Relaxed structures from a DFT study of Pt on Ga's site in Ga2O3 (R-3c)

They can include metastable forms and reference structures, such as a clean host or a free molecule. Learned potentials proposed many of the starting structures, and made any amorphous part.

A periodic cell (Ga75O114Pt, charge +2, atomic moments summing to 0.9 μB), relaxed in r2SCAN:
190
Lattice="7.4783 10.0743 4.4812 12.4638 -1.4392 -4.4812 -4.9855 11.5135 -4.4812" pbc="T T T"
O 8.264 8.532 -7.843
O 5.772 10.152 -7.844
O 8.414 11.517 -7.85
Pt 7.482 10.07 -6.891
Ga 7.479 7.108 -6.442
Ga 4.912 11.569 -6.435
Ga 10.05 11.556 -6.44
O 9.211 4.46 -5.612
O 6.49 5.735 -5.6
O 11.478 5.766 -5.608
O 4.236 7.068 -5.609
O 9.206 7.082 -5.62
O 6.745 8.732 -5.594
O 1.753 8.767 -5.607
O 11.705 8.769 -5.609
O 4.034 10.075 -5.629
O 9.007 10.108 -5.598
O 1.755 11.382 -5.612
O 6.684 11.384 -5.591
O 11.733 11.388 -5.599
O 4.213 13.106 -5.598
O 9.206 13.063 -5.623
O 6.496 14.388 -5.609
O 11.475 14.381 -5.612
O 9.21 15.689 -5.608
Ga 7.479 4.304 -4.771
Ga 12.462 4.329 -4.786
Ga 0.013 8.632 -4.786
Ga 4.944 8.631 -4.755
Ga 9.995 8.599 -4.757
Ga 2.48 12.962 -4.769
Ga 7.498 12.993 -4.758
Ga 12.477 12.96 -4.77
Ga 9.961 17.261 -4.786
Ga 12.431 1.472 -4.216
Ga 9.969 5.745 -4.192
Ga 4.983 5.753 -4.185
Ga -2.449 10.088 -4.218
Ga 2.483 10.084 -4.19
Ga 12.47 10.073 -4.185
Ga 4.985 14.399 -4.184
Ga 9.984 14.396 -4.191
Ga 12.453 18.656 -4.222
Ga 7.476 10.078 -3.998
O 8.474 -0.017 -3.377
O 10.712 1.292 -3.355
O 8.234 3.003 -3.364
O 13.21 3.007 -3.368
O 5.968 4.319 -3.361
O 10.951 4.313 -3.37
O 3.25 5.632 -3.363
O 8.236 5.625 -3.368
O 13.216 5.625 -3.365
O 0.758 7.331 -3.366
O 5.749 7.339 -3.382
O 10.721 7.32 -3.363
O -1.507 8.645 -3.369
O 3.472 8.646 -3.365
O 8.461 8.619 -3.367
O 13.442 8.633 -3.363
O 0.754 9.949 -3.369
O 10.712 9.944 -3.383
O 5.723 9.952 -3.364
O 3.248 11.644 -3.369
O 13.219 11.643 -3.36
O -1.741 11.664 -3.356
O 8.25 11.656 -3.365
O 5.975 12.941 -3.382
O 0.977 12.957 -3.364
O 10.955 12.955 -3.368
O -1.756 14.262 -3.378
O 3.251 14.261 -3.36
O 8.244 14.26 -3.365
O 13.227 14.263 -3.364
O 5.747 15.96 -3.363
O 10.733 15.962 -3.37
O 15.724 15.975 -3.379
O 8.465 17.268 -3.366
O 13.466 17.263 -3.357
O 10.736 18.572 -3.369
Ga 4.988 2.882 -2.542
Ga 9.967 2.893 -2.537
Ga 14.946 2.892 -2.549
Ga -2.474 7.199 -2.549
Ga 2.491 7.197 -2.537
Ga 7.475 7.175 -2.526
Ga 12.465 7.193 -2.537
Ga 0.015 11.511 -2.536
Ga 4.97 11.529 -2.524
Ga 9.993 11.521 -2.524
Ga 14.954 11.514 -2.543
Ga 2.495 15.829 -2.543
Ga 7.483 15.834 -2.537
Ga 12.456 15.82 -2.536
Ga 9.967 20.132 -2.55
Ga 5.001 -0.003 -1.961
Ga 12.457 4.321 -1.953
Ga 0.007 8.64 -1.953
Ga 17.445 12.967 -1.963
Ga -0.008 17.259 -1.963
Ga 9.974 17.262 -1.953
Ga 2.492 4.32 -1.949
Ga 7.478 4.315 -1.945
Ga 4.981 8.632 -1.93
Ga 9.979 8.634 -1.931
Ga 14.956 8.632 -1.948
Ga 2.491 12.956 -1.945
Ga 7.478 12.96 -1.931
Ga 12.468 12.953 -1.945
Ga 4.99 17.27 -1.949
O 4.247 1.565 -1.129
O 1.503 2.871 -1.113
O 6.495 2.882 -1.122
O -0.762 4.19 -1.127
O 4.224 4.184 -1.12
O 9.216 4.192 -1.124
O 1.734 5.887 -1.125
O 6.719 5.888 -1.126
O 11.706 5.887 -1.124
O 16.692 5.878 -1.13
O 4.004 7.195 -1.125
O 8.988 7.198 -1.122
O 13.978 7.193 -1.124
O 1.739 8.508 -1.125
O 6.725 8.511 -1.131
O 11.711 8.505 -1.125
O 16.706 8.501 -1.11
O 4.232 10.207 -1.121
O 9.211 10.204 -1.131
O 14.209 10.201 -1.119
O 1.516 11.512 -1.124
O 6.502 11.51 -1.13
O 11.484 11.511 -1.125
O 16.463 11.533 -1.13
O 4.233 12.825 -1.125
O 9.216 12.82 -1.121
O 14.2 12.819 -1.122
O 1.742 14.523 -1.123
O 6.723 14.524 -1.125
O 11.706 14.521 -1.124
O 4.005 15.838 -1.121
O 8.993 15.829 -1.125
O 1.726 17.127 -1.13
O 6.727 17.143 -1.125
O 4.23 18.849 -1.114
O 6.506 20.153 -1.127
Ga 2.522 1.444 -0.339
Ga 4.982 5.754 -0.304
Ga 9.971 5.758 -0.296
Ga 2.494 10.075 -0.295
Ga 7.479 10.074 -0.29
Ga 12.469 10.072 -0.303
Ga 17.425 10.101 -0.341
Ga 4.987 14.398 -0.304
Ga 9.973 14.392 -0.295
Ga 2.486 18.679 -0.338
Ga 4.988 2.886 0.288
Ga 2.487 7.199 0.291
Ga 7.479 7.194 0.294
Ga 12.465 7.19 0.291
Ga 4.984 11.515 0.295
Ga 9.974 11.515 0.295
Ga 14.949 11.514 0.288
Ga 2.498 15.824 0.287
Ga 7.485 15.836 0.29
O 5.74 4.449 1.115
O 3.471 5.759 1.112
O 8.461 5.76 1.122
O 5.743 7.067 1.116
O 10.728 7.066 1.118
O 3.249 8.766 1.119
O 8.234 8.766 1.121
O 13.222 8.761 1.113
O 5.969 10.075 1.123
O 10.953 10.075 1.115
O 3.252 11.382 1.125
O 8.234 11.383 1.123
O 13.221 11.381 1.117
O 5.744 13.081 1.117
O 10.725 13.082 1.124
O 3.477 14.393 1.114
O 8.461 14.393 1.119
O 5.747 15.703 1.113
Ga 4.986 8.633 1.927
Ga 9.975 8.637 1.929
Ga 7.478 12.956 1.929
Ga 7.48 10.073 2.532
O 6.509 8.629 3.37
O 9.216 9.954 3.367
O 6.712 11.632 3.375

A periodic cell (Ga31O48Pt, charge +3, net moment 2 μB), relaxed in HSE06:
80
Lattice="-4.9855 -8.6352 0 -9.971 0 0 -4.9855 -2.8784 -8.9624" pbc="T T T"
Ga -14.948 -8.618 -8.671
Ga -10.039 -8.579 -8.733
Ga -7.5 -4.428 -8.73
Ga -12.437 -4.294 -8.677
O -13.938 -10.081 -7.859
O -16.71 -8.789 -7.863
O -14.187 -7.053 -7.853
O -9.234 -7.084 -7.859
O -11.479 -5.738 -7.851
O -9.197 -4.464 -7.86
O -9.128 -10.13 -7.789
O -11.727 -8.791 -7.832
O -6.48 -5.787 -7.847
O -14.186 -4.412 -7.811
O -6.609 -2.883 -7.842
O -11.705 -2.709 -7.847
Ga -12.442 -7.161 -7.023
Ga -7.507 -7.207 -7.037
Ga -9.94 -2.909 -7.044
Pt -4.986 -2.895 -6.846
Ga -17.303 -10.049 -6.41
Ga -12.557 -9.958 -6.392
Ga -14.953 -5.87 -6.43
Ga -9.968 -5.761 -6.423
O -8.256 -8.559 -5.663
O -8.388 -2.886 -5.682
O -15.631 -10.21 -5.592
O -10.789 -10.23 -5.583
O -13.25 -8.449 -5.579
O -15.96 -7.237 -5.6
O -10.952 -7.2 -5.61
O -13.223 -5.878 -5.608
O -8.229 -5.902 -5.618
O -10.713 -4.178 -5.616
O -5.695 -4.226 -5.591
O -13.421 -2.839 -5.62
Ga -9.948 -8.599 -4.768
Ga -12.436 -4.356 -4.772
Ga -7.515 -4.326 -4.776
Ga -14.957 -8.624 -4.723
Ga -12.462 -7.2 -4.177
Ga -7.463 -7.181 -4.19
Ga -9.987 -2.869 -4.178
Ga -4.991 -2.879 -3.951
O -11.473 -8.644 -3.377
O -6.5 -8.627 -3.357
O -9.192 -7.328 -3.378
O -11.713 -5.631 -3.359
O -6.718 -5.606 -3.388
O -8.99 -4.297 -3.386
O -3.998 -4.337 -3.355
O -11.725 -3.009 -3.39
O -6.745 -2.999 -3.353
O -4.21 -1.296 -3.358
O -14.198 -7.325 -3.334
O -9.212 -1.308 -3.347
Ga -5.001 -5.775 -2.559
Ga -9.963 -5.75 -2.574
Ga -2.462 -1.439 -2.557
Ga -7.489 -1.416 -2.536
Ga -14.96 -8.631 -1.921
Ga -9.942 -8.644 -1.944
Ga -12.471 -4.339 -1.936
Ga -7.492 -4.281 -1.946
O -8.209 -8.771 -1.095
O -13.231 -8.72 -1.071
O -10.662 -7.064 -1.146
O -5.777 -7.08 -1.086
O -13.46 -5.786 -1.088
O -8.473 -5.71 -1.145
O -10.737 -4.463 -1.133
O -5.751 -4.44 -1.145
O -3.269 -2.766 -1.149
O -8.243 -2.716 -1.106
O -10.948 -1.452 -1.116
O -5.97 -1.425 -1.127
Ga -12.359 -7.175 -0.388
Ga -7.542 -7.14 -0.372
Ga -9.979 -2.908 -0.337
Ga -5.004 -2.872 -0.293

A periodic cell (Ga31O48Pt, charge +2, net moment 1 μB), relaxed in HSE06:
80
Lattice="-4.9855 -8.6352 0 -9.971 0 0 -4.9855 -2.8784 -8.9624" pbc="T T T"
Ga -14.964 -8.633 -8.678
Ga -9.993 -8.622 -8.677
Ga -7.492 -4.403 -8.722
Ga -12.437 -4.303 -8.684
O -13.945 -10.084 -7.857
O -16.703 -8.763 -7.855
O -14.188 -7.065 -7.857
O -11.474 -5.747 -7.851
O -9.195 -4.455 -7.853
O -9.016 -10.087 -7.839
O -11.725 -8.791 -7.841
O -9.223 -7.071 -7.847
O -6.482 -5.774 -7.849
O -14.17 -4.445 -7.833
O -6.63 -2.848 -7.828
O -11.7 -2.729 -7.843
Ga -12.442 -7.175 -7.028
Ga -7.494 -7.191 -7.023
Ga -9.957 -2.899 -7.038
Pt -4.987 -2.892 -6.874
Ga -17.365 -10.027 -6.442
Ga -12.542 -9.986 -6.407
Ga -14.942 -5.846 -6.445
Ga -9.965 -5.758 -6.426
O -8.412 -2.878 -5.651
O -15.673 -10.205 -5.607
O -10.769 -10.197 -5.598
O -13.245 -8.465 -5.59
O -8.232 -8.519 -5.613
O -15.945 -7.214 -5.598
O -10.95 -7.197 -5.609
O -13.216 -5.884 -5.609
O -8.227 -5.885 -5.607
O -10.72 -4.183 -5.612
O -5.701 -4.223 -5.594
O -13.434 -2.849 -5.614
Ga -9.946 -8.595 -4.768
Ga -12.44 -4.358 -4.768
Ga -7.516 -4.319 -4.762
Ga -14.964 -8.629 -4.743
Ga -12.466 -7.204 -4.178
Ga -7.466 -7.187 -4.185
Ga -9.985 -2.87 -4.189
Ga -4.989 -2.87 -3.986
O -11.469 -8.646 -3.385
O -6.498 -8.629 -3.354
O -9.2 -7.322 -3.361
O -11.715 -5.634 -3.362
O -6.716 -5.608 -3.378
O -8.997 -4.301 -3.377
O -4.006 -4.332 -3.362
O -11.727 -3.011 -3.391
O -6.739 -2.997 -3.356
O -9.217 -1.312 -3.364
O -4.211 -1.296 -3.354
O -14.2 -7.325 -3.342
Ga -9.973 -5.751 -2.561
Ga -4.996 -5.774 -2.533
Ga -7.491 -1.415 -2.536
Ga -2.467 -1.44 -2.549
Ga -14.958 -8.639 -1.929
Ga -9.958 -8.633 -1.933
Ga -12.469 -4.338 -1.937
Ga -7.486 -4.296 -1.94
O -13.215 -8.763 -1.125
O -8.212 -8.764 -1.093
O -10.71 -7.069 -1.129
O -5.768 -7.088 -1.093
O -13.457 -5.774 -1.106
O -8.479 -5.723 -1.142
O -10.737 -4.459 -1.136
O -5.751 -4.456 -1.127
O -3.264 -2.767 -1.147
O -8.239 -2.737 -1.112
O -10.95 -1.457 -1.125
O -5.955 -1.439 -1.131
Ga -7.525 -7.139 -0.364
Ga -12.44 -7.203 -0.336
Ga -9.975 -2.904 -0.335
Ga -4.996 -2.887 -0.295

A periodic cell (Ga31O48Pt, charge +1), relaxed in HSE06:
80
Lattice="-4.9855 -8.6352 0 -9.971 0 0 -4.9855 -2.8784 -8.9624" pbc="T T T"
Ga -14.954 -8.636 -8.678
Ga -9.984 -8.625 -8.677
Ga -12.444 -4.312 -8.678
Ga -7.478 -4.337 -8.678
O -13.977 -10.082 -7.853
O -16.694 -8.756 -7.854
O -14.191 -7.066 -7.854
O -8.994 -10.061 -7.839
O -11.711 -8.769 -7.846
O -9.218 -7.066 -7.847
O -11.479 -5.754 -7.849
O -6.487 -5.762 -7.847
O -14.181 -4.451 -7.838
O -9.209 -4.45 -7.847
O -6.731 -2.761 -7.841
O -11.708 -2.739 -7.845
Ga -12.448 -7.192 -7.026
Ga -7.487 -7.188 -7.026
Ga -9.971 -2.893 -7.026
Pt -4.986 -2.882 -6.887
Ga -12.521 -10.052 -6.448
Ga -17.396 -10.035 -6.448
Ga -14.945 -5.822 -6.447
Ga -9.968 -5.759 -6.432
O -15.697 -10.204 -5.605
O -10.753 -10.205 -5.601
O -13.228 -8.499 -5.604
O -8.232 -8.511 -5.607
O -15.939 -7.21 -5.603
O -10.948 -7.198 -5.606
O -13.219 -5.889 -5.607
O -8.23 -5.888 -5.608
O -10.728 -4.192 -5.609
O -5.725 -4.214 -5.6
O -13.429 -2.854 -5.599
O -8.455 -2.879 -5.606
Ga -14.954 -8.637 -4.762
Ga -9.95 -8.606 -4.769
Ga -12.444 -4.351 -4.768
Ga -7.511 -4.318 -4.769
Ga -12.462 -7.207 -4.187
Ga -7.467 -7.192 -4.187
Ga -9.977 -2.874 -4.188
Ga -4.983 -2.879 -4.043
O -11.472 -8.649 -3.38
O -6.494 -8.632 -3.36
O -14.194 -7.327 -3.359
O -9.204 -7.324 -3.364
O -11.709 -5.634 -3.363
O -6.714 -5.613 -3.379
O -8.992 -4.313 -3.365
O -4 -4.33 -3.36
O -11.718 -3.009 -3.379
O -6.73 -3.005 -3.36
O -9.216 -1.31 -3.359
O -4.218 -1.302 -3.36
Ga -9.969 -5.758 -2.547
Ga -4.987 -5.772 -2.536
Ga -7.486 -1.43 -2.535
Ga -2.475 -1.437 -2.536
Ga -14.954 -8.637 -1.936
Ga -9.964 -8.633 -1.936
Ga -12.461 -4.325 -1.936
Ga -7.481 -4.317 -1.936
O -13.216 -8.767 -1.122
O -8.228 -8.768 -1.119
O -10.724 -7.069 -1.129
O -5.742 -7.069 -1.123
O -13.445 -5.762 -1.117
O -8.459 -5.757 -1.129
O -10.724 -4.453 -1.13
O -5.74 -4.447 -1.129
O -3.25 -2.755 -1.129
O -8.235 -2.747 -1.118
O -10.95 -1.443 -1.122
O -5.96 -1.442 -1.129
Ga -12.456 -7.201 -0.319
Ga -7.477 -7.191 -0.32
Ga -9.975 -2.885 -0.319
Ga -4.983 -2.88 -0.295

A periodic cell (Ga31O48Pt, charge -1), relaxed in HSE06:
80
Lattice="-4.9855 -8.6352 0 -9.971 0 0 -4.9855 -2.8784 -8.9624" pbc="T T T"
Ga -9.953 -8.598 -8.669
Ga -12.454 -4.288 -8.668
Ga -7.489 -4.335 -8.673
Ga -14.904 -8.613 -8.647
O -8.747 -9.768 -7.93
O -14.178 -4.514 -7.892
O -6.812 -2.757 -7.885
O -13.976 -10.083 -7.831
O -11.697 -8.753 -7.84
O -16.562 -8.689 -7.817
O -14.184 -7.054 -7.827
O -9.197 -7.011 -7.835
O -11.481 -5.744 -7.84
O -6.499 -5.734 -7.799
O -9.22 -4.43 -7.838
O -11.69 -2.739 -7.85
Ga -12.466 -7.184 -7.02
Ga -7.46 -7.205 -7.006
Ga -9.981 -2.879 -7.013
Pt -5.03 -2.931 -6.963
Ga -17.456 -10.056 -6.483
Ga -12.501 -10.077 -6.448
Ga -9.968 -5.765 -6.425
Ga -14.99 -5.71 -6.375
O -15.721 -10.211 -5.6
O -10.781 -10.221 -5.603
O -13.233 -8.513 -5.6
O -8.235 -8.515 -5.577
O -15.953 -7.213 -5.573
O -10.952 -7.213 -5.607
O -13.214 -5.889 -5.602
O -8.259 -5.906 -5.567
O -10.725 -4.199 -5.601
O -13.42 -2.898 -5.627
O -8.46 -2.892 -5.583
O -5.766 -4.512 -5.138
Ga -9.971 -8.655 -4.781
Ga -14.968 -8.638 -4.776
Ga -12.455 -4.33 -4.777
Ga -7.545 -4.351 -4.71
Ga -12.467 -7.199 -4.191
Ga -7.48 -7.208 -4.162
Ga -9.978 -2.867 -4.186
Ga -5.028 -2.949 -4.187
O -11.493 -8.646 -3.373
O -14.204 -7.322 -3.368
O -9.231 -7.336 -3.355
O -11.687 -5.633 -3.388
O -11.705 -2.992 -3.371
O -9.221 -1.307 -3.356
O -4.252 -1.343 -3.387
O -6.497 -8.647 -3.346
O -9.011 -4.318 -3.348
O -3.957 -4.294 -3.324
O -6.745 -3.004 -3.31
O -6.797 -5.72 -3.172
Ga -4.982 -5.745 -2.56
Ga -9.979 -5.764 -2.526
Ga -7.491 -1.44 -2.526
Ga -2.511 -1.434 -2.546
Ga -9.983 -8.632 -1.956
Ga -12.452 -4.29 -1.955
Ga -14.956 -8.633 -1.919
Ga -7.472 -4.326 -1.9
O -8.249 -8.756 -1.154
O -13.426 -5.715 -1.204
O -13.208 -8.753 -1.129
O -10.728 -7.06 -1.134
O -5.708 -7.076 -1.081
O -8.474 -5.758 -1.077
O -10.721 -4.422 -1.133
O -5.726 -4.43 -1.098
O -8.231 -2.756 -1.119
O -3.247 -2.727 -1.112
O -10.956 -1.443 -1.119
O -5.96 -1.428 -1.115
Ga -7.454 -7.208 -0.31
Ga -12.455 -7.129 -0.329
Ga -9.965 -2.873 -0.279
Ga -4.985 -2.858 -0.282

A periodic cell (Ga31O48Pt, net moment 1 μB), relaxed in HSE06:
80
Lattice="-4.9855 -8.6352 0 -9.971 0 0 -4.9855 -2.8784 -8.9624" pbc="T T T"
Ga -14.972 -8.624 -8.67
Ga -9.988 -8.632 -8.676
Ga -12.44 -4.316 -8.682
Ga -7.504 -4.33 -8.679
O -8.956 -10.036 -7.869
O -11.715 -8.757 -7.852
O -14.161 -4.494 -7.872
O -6.923 -2.718 -7.906
O -14.038 -10.048 -7.842
O -16.695 -8.755 -7.84
O -14.192 -7.067 -7.848
O -9.218 -7.067 -7.847
O -11.482 -5.762 -7.85
O -6.497 -5.755 -7.848
O -9.239 -4.453 -7.848
O -11.716 -2.751 -7.828
Ga -12.452 -7.197 -7.024
Ga -7.483 -7.192 -7.026
Ga -9.974 -2.881 -7.019
Pt -4.973 -2.887 -6.933
Ga -12.504 -10.069 -6.471
Ga -17.42 -10.069 -6.413
Ga -14.938 -5.807 -6.448
Ga -9.964 -5.757 -6.433
O -15.692 -10.206 -5.59
O -10.748 -10.186 -5.615
O -13.22 -8.507 -5.606
O -8.232 -8.505 -5.606
O -15.931 -7.208 -5.604
O -10.945 -7.194 -5.607
O -13.209 -5.888 -5.601
O -8.224 -5.884 -5.611
O -10.707 -4.199 -5.593
O -5.719 -4.231 -5.6
O -8.455 -2.878 -5.598
O -13.306 -2.826 -5.417
Ga -14.948 -8.638 -4.77
Ga -9.957 -8.618 -4.78
Ga -7.486 -4.314 -4.778
Ga -12.418 -4.348 -4.746
Ga -12.461 -7.205 -4.192
Ga -7.47 -7.195 -4.191
Ga -9.964 -2.874 -4.179
Ga -4.94 -2.883 -4.13
O -11.481 -8.645 -3.378
O -6.492 -8.634 -3.367
O -14.191 -7.328 -3.361
O -9.211 -7.314 -3.38
O -11.7 -5.637 -3.361
O -6.711 -5.624 -3.374
O -8.98 -4.319 -3.364
O -6.701 -3.01 -3.378
O -9.208 -1.307 -3.356
O -4.235 -1.296 -3.357
O -3.994 -4.334 -3.339
O -11.666 -3.014 -3.301
Ga -9.963 -5.759 -2.54
Ga -4.979 -5.769 -2.534
Ga -7.476 -1.448 -2.546
Ga -2.488 -1.434 -2.543
Ga -9.984 -8.635 -1.956
Ga -14.953 -8.636 -1.934
Ga -12.458 -4.317 -1.928
Ga -7.475 -4.327 -1.95
O -8.26 -8.772 -1.17
O -13.214 -8.769 -1.123
O -10.739 -7.072 -1.135
O -5.746 -7.069 -1.127
O -13.44 -5.755 -1.123
O -8.461 -5.763 -1.132
O -10.72 -4.454 -1.113
O -5.743 -4.45 -1.127
O -8.232 -2.76 -1.142
O -3.258 -2.752 -1.118
O -10.955 -1.428 -1.111
O -5.971 -1.446 -1.128
Ga -12.464 -7.197 -0.302
Ga -7.503 -7.214 -0.325
Ga -9.97 -2.87 -0.316
Ga -4.992 -2.885 -0.296

A periodic cell (Ga31O48Pt, charge +3, net moment 2 μB), relaxed in DD-RSH-CAM:
80
Lattice="-4.9855 -8.6352 0 -9.971 0 0 -4.9855 -2.8784 -8.9624" pbc="T T T"
Ga -10.066 -8.548 -8.759
Ga -7.522 -4.471 -8.767
Ga -14.951 -8.613 -8.676
Ga -12.453 -4.293 -8.665
O -13.93 -10.083 -7.863
O -16.706 -8.8 -7.863
O -9.238 -7.082 -7.864
O -6.492 -5.798 -7.857
O -11.478 -5.74 -7.851
O -9.2 -4.467 -7.866
O -9.164 -10.119 -7.805
O -11.733 -8.791 -7.831
O -14.187 -7.062 -7.848
O -14.183 -4.452 -7.787
O -6.607 -2.932 -7.848
O -11.71 -2.708 -7.838
Ga -12.442 -7.158 -7.012
Ga -7.506 -7.217 -7.036
Ga -9.929 -2.911 -7.042
Pt -4.985 -2.917 -6.813
Ga -17.277 -10.065 -6.396
Ga -12.555 -9.936 -6.375
Ga -14.944 -5.865 -6.438
Ga -9.966 -5.765 -6.429
O -8.256 -8.577 -5.681
O -8.367 -2.885 -5.7
O -15.612 -10.209 -5.584
O -10.783 -10.221 -5.583
O -13.25 -8.439 -5.568
O -15.956 -7.237 -5.602
O -10.949 -7.203 -5.612
O -13.211 -5.883 -5.597
O -8.227 -5.909 -5.619
O -10.702 -4.177 -5.617
O -5.687 -4.246 -5.57
O -13.419 -2.841 -5.604
Ga -9.947 -8.602 -4.768
Ga -12.428 -4.351 -4.767
Ga -7.509 -4.328 -4.777
Ga -14.956 -8.615 -4.712
Ga -12.459 -7.193 -4.177
Ga -7.461 -7.177 -4.2
Ga -9.982 -2.865 -4.179
Ga -4.988 -2.88 -3.962
O -11.475 -8.638 -3.369
O -6.499 -8.624 -3.361
O -9.188 -7.328 -3.387
O -11.708 -5.626 -3.356
O -6.718 -5.607 -3.386
O -8.986 -4.295 -3.395
O -11.719 -3.006 -3.39
O -4.213 -1.295 -3.358
O -14.201 -7.32 -3.329
O -3.99 -4.332 -3.349
O -6.74 -2.996 -3.349
O -9.209 -1.302 -3.34
Ga -4.997 -5.764 -2.566
Ga -9.959 -5.748 -2.572
Ga -2.462 -1.436 -2.566
Ga -7.487 -1.413 -2.521
Ga -9.942 -8.646 -1.959
Ga -7.497 -4.27 -1.963
Ga -14.96 -8.625 -1.924
Ga -12.468 -4.34 -1.942
O -8.479 -5.699 -1.156
O -5.759 -4.432 -1.152
O -3.283 -2.77 -1.16
O -8.214 -8.771 -1.1
O -10.654 -7.064 -1.15
O -5.787 -7.084 -1.07
O -13.466 -5.787 -1.089
O -10.736 -4.459 -1.13
O -8.246 -2.712 -1.107
O -10.954 -1.446 -1.111
O -5.977 -1.416 -1.126
O -13.242 -8.712 -1.045
Ga -12.343 -7.167 -0.393
Ga -7.565 -7.128 -0.384
Ga -9.977 -2.901 -0.32
Ga -5.022 -2.863 -0.291

A periodic cell (Ga31O48Pt, charge +2, net moment 1 μB), relaxed in DD-RSH-CAM:
80
Lattice="-4.9855 -8.6352 0 -9.971 0 0 -4.9855 -2.8784 -8.9624" pbc="T T T"
Ga -7.519 -4.452 -8.769
Ga -14.976 -8.625 -8.679
Ga -9.983 -8.644 -8.663
Ga -12.44 -4.306 -8.682
O -13.931 -10.079 -7.864
O -14.189 -7.065 -7.852
O -11.473 -5.75 -7.852
O -6.488 -5.779 -7.855
O -9.196 -4.458 -7.863
O -6.582 -2.908 -7.852
O -8.989 -10.083 -7.818
O -16.696 -8.762 -7.847
O -11.728 -8.799 -7.835
O -9.223 -7.074 -7.848
O -14.162 -4.455 -7.813
O -11.693 -2.736 -7.85
Ga -12.443 -7.166 -7.021
Ga -7.493 -7.194 -7.014
Ga -9.948 -2.896 -7.043
Pt -4.962 -2.9 -6.843
Ga -17.376 -10.03 -6.449
Ga -12.54 -9.948 -6.39
Ga -14.938 -5.839 -6.442
Ga -9.962 -5.759 -6.434
O -8.384 -2.872 -5.685
O -15.669 -10.203 -5.611
O -10.76 -10.196 -5.611
O -8.229 -8.51 -5.602
O -13.251 -8.447 -5.578
O -15.944 -7.207 -5.597
O -10.95 -7.196 -5.612
O -13.209 -5.879 -5.603
O -8.227 -5.884 -5.611
O -10.707 -4.18 -5.616
O -5.695 -4.232 -5.579
O -13.424 -2.839 -5.591
Ga -9.948 -8.594 -4.762
Ga -12.434 -4.346 -4.768
Ga -7.507 -4.317 -4.768
Ga -14.974 -8.625 -4.738
Ga -12.471 -7.196 -4.178
Ga -7.472 -7.183 -4.195
Ga -9.988 -2.866 -4.201
Ga -4.98 -2.88 -4.002
O -11.475 -8.64 -3.381
O -6.498 -8.625 -3.356
O -9.203 -7.319 -3.357
O -11.712 -5.625 -3.365
O -6.72 -5.612 -3.37
O -8.992 -4.294 -3.392
O -11.722 -3.01 -3.391
O -6.733 -2.996 -3.358
O -9.219 -1.31 -3.369
O -4.22 -1.295 -3.354
O -14.208 -7.323 -3.334
O -3.999 -4.333 -3.349
Ga -9.973 -5.744 -2.558
Ga -2.471 -1.438 -2.571
Ga -4.996 -5.769 -2.525
Ga -7.494 -1.414 -2.53
Ga -7.484 -4.287 -1.958
Ga -14.962 -8.638 -1.934
Ga -9.967 -8.633 -1.937
Ga -12.472 -4.344 -1.943
O -8.491 -5.707 -1.152
O -3.28 -2.772 -1.156
O -13.223 -8.767 -1.116
O -8.217 -8.765 -1.097
O -10.717 -7.065 -1.123
O -5.78 -7.106 -1.065
O -13.463 -5.779 -1.107
O -10.739 -4.452 -1.134
O -5.759 -4.471 -1.121
O -8.239 -2.738 -1.117
O -10.959 -1.46 -1.128
O -5.963 -1.443 -1.132
Ga -7.556 -7.118 -0.384
Ga -12.449 -7.205 -0.317
Ga -9.969 -2.898 -0.319
Ga -5.017 -2.901 -0.29

A periodic cell (Ga31O48Pt, charge +1), relaxed in DD-RSH-CAM:
80
Lattice="-4.9855 -8.6352 0 -9.971 0 0 -4.9855 -2.8784 -8.9624" pbc="T T T"
Ga -14.955 -8.636 -8.684
Ga -9.984 -8.624 -8.684
Ga -12.444 -4.311 -8.684
Ga -7.479 -4.338 -8.684
O -13.978 -10.082 -7.853
O -16.693 -8.755 -7.852
O -14.191 -7.067 -7.853
O -8.993 -10.055 -7.843
O -11.712 -8.768 -7.848
O -9.217 -7.066 -7.848
O -11.479 -5.754 -7.85
O -6.487 -5.762 -7.849
O -14.178 -4.454 -7.841
O -9.209 -4.449 -7.847
O -6.734 -2.763 -7.842
O -11.706 -2.739 -7.848
Ga -12.448 -7.192 -7.021
Ga -7.486 -7.186 -7.021
Ga -9.972 -2.893 -7.02
Pt -4.98 -2.88 -6.863
Ga -12.522 -10.052 -6.453
Ga -17.397 -10.036 -6.453
Ga -14.944 -5.822 -6.452
Ga -9.968 -5.759 -6.437
O -15.698 -10.203 -5.605
O -10.759 -10.197 -5.599
O -13.229 -8.501 -5.604
O -8.232 -8.511 -5.607
O -15.937 -7.21 -5.603
O -10.947 -7.198 -5.606
O -13.218 -5.889 -5.607
O -8.232 -5.887 -5.607
O -10.728 -4.194 -5.608
O -5.73 -4.222 -5.599
O -13.419 -2.855 -5.596
O -8.456 -2.879 -5.606
Ga -14.954 -8.637 -4.757
Ga -9.948 -8.604 -4.762
Ga -12.442 -4.354 -4.761
Ga -7.514 -4.319 -4.761
Ga -12.463 -7.208 -4.194
Ga -7.466 -7.192 -4.194
Ga -9.978 -2.872 -4.194
Ga -4.982 -2.879 -4.05
O -11.472 -8.647 -3.379
O -6.496 -8.632 -3.36
O -14.193 -7.326 -3.359
O -9.203 -7.322 -3.364
O -11.709 -5.636 -3.363
O -6.715 -5.615 -3.379
O -8.995 -4.311 -3.365
O -4.003 -4.329 -3.36
O -11.717 -3.009 -3.378
O -6.728 -3.003 -3.359
O -9.216 -1.311 -3.359
O -4.217 -1.305 -3.359
Ga -9.969 -5.758 -2.542
Ga -4.988 -5.773 -2.53
Ga -7.486 -1.428 -2.53
Ga -2.475 -1.437 -2.531
Ga -14.954 -8.637 -1.942
Ga -9.963 -8.634 -1.941
Ga -12.461 -4.327 -1.941
Ga -7.482 -4.316 -1.941
O -13.215 -8.765 -1.123
O -8.228 -8.766 -1.119
O -10.722 -7.07 -1.13
O -5.744 -7.07 -1.124
O -13.444 -5.763 -1.117
O -8.459 -5.756 -1.13
O -10.726 -4.454 -1.131
O -5.742 -4.446 -1.131
O -3.25 -2.757 -1.13
O -8.236 -2.748 -1.119
O -10.949 -1.445 -1.123
O -5.959 -1.441 -1.129
Ga -12.453 -7.2 -0.316
Ga -7.479 -7.189 -0.316
Ga -9.975 -2.888 -0.317
Ga -4.983 -2.881 -0.29
